Hexagonal K4GeCS6 from first principles

K4GeCS6 was derived from Ag2GeS3 (Cmc21) by replacing 50% of the Ge by C in an ordered pattern, then replacing Ag by K.

The geometry is from PBE (our DFT code, 420 eV cutoff) under symmetry constraints. Single-point runs followed with the hybrid HSE06@PBE (GPAW). Values from the machine-learned potential PET-MAD-S 1.6 follow a separate relaxation.

Computing times, on virtual CPUs of a shared Intel Xeon (Granite Rapids) server
Method | k-points | One run
PBE (our DFT code) | 4×4×4 | 2 min on 1 CPU
r2SCAN (our DFT code) | 4×4×4 | 50 s on 1 CPU
HSE06@PBE (GPAW) | 2×2×2 | not given
PET-MAD-S 1.6 | n/a | under 1 s on 1 CPU
One run is the wall time to compute the 12-atom cell from scratch, at fixed geometry with those k-points, plus any analysis of its bands, orbitals and charges, which differs between methods.

An atom moved by 1.3 Å as the cell relaxed, so its bonds may not be those that it was built with. The cell's proportions changed by 22% as it relaxed. The formation energy's elemental references include diamond-cubic C and the S8 molecule.

Method | Band gap (eV) | Formation energy (eV/atom) | Volume per atom (Å³) | Mean static permittivity
PBE | 1.55 | −0.720 | 29.33 | 7.0
HSE06@PBE | 2.64 | n/a | n/a | n/a
PET-MAD-S 1.6 | n/a | −0.882 | 28.10 | n/a

In PBE the gap is indirect; the valence edge is mainly S p; the conduction edge is mainly C p and S p. Local-orbital RPBE in the program SIESTA disagrees on the volume per atom, giving 31.57 Å³.

At 0 K, PBE finds no imaginary vibration at the zone centre.

The crystal is hexagonal (P-62m). Its primitive cell in POSCAR format:
K4GeCS6
1.0
6.0109 -3.4704 -0.0157
6.0109 3.4704 0.0157
0 -0.0386 8.4368
S C Ge K
6 1 1 4
Direct
0.7495 0.2505 0.1638
0.1911 0.8089 0.6638
0.5 0.1911 0.6638
0.8089 0.5 0.6638
0.2505 0.5 0.1638
0.5 0.7495 0.1638
0.5 0.5 0.1638
0.5 0.5 0.6638
0.1667 0.1667 0.4069
0.8333 0.8333 0.9207
0.8333 0.8333 0.4069
0.1667 0.1667 0.9207